Relaxed structures: TiWCN

In TiWCN, every N atom was replaced by B, O or P. Each began in the structure of TiWCN, and the atoms and the lattice relaxed within its symmetry.

TiWCB (R3m), held on the lattice of TiWCN, relaxed in PBEsol (VASP):
{"group": "R3m", "cell": {"a": 3.028, "c": 14.958}, "sites": [["B", "3a", 0, 0, 0.4995], ["C", "3a", 0, 0, 0.0009], ["Ti", "3a", 0, 0, 0.7476], ["W", "3a", 0, 0, 0.252]]}
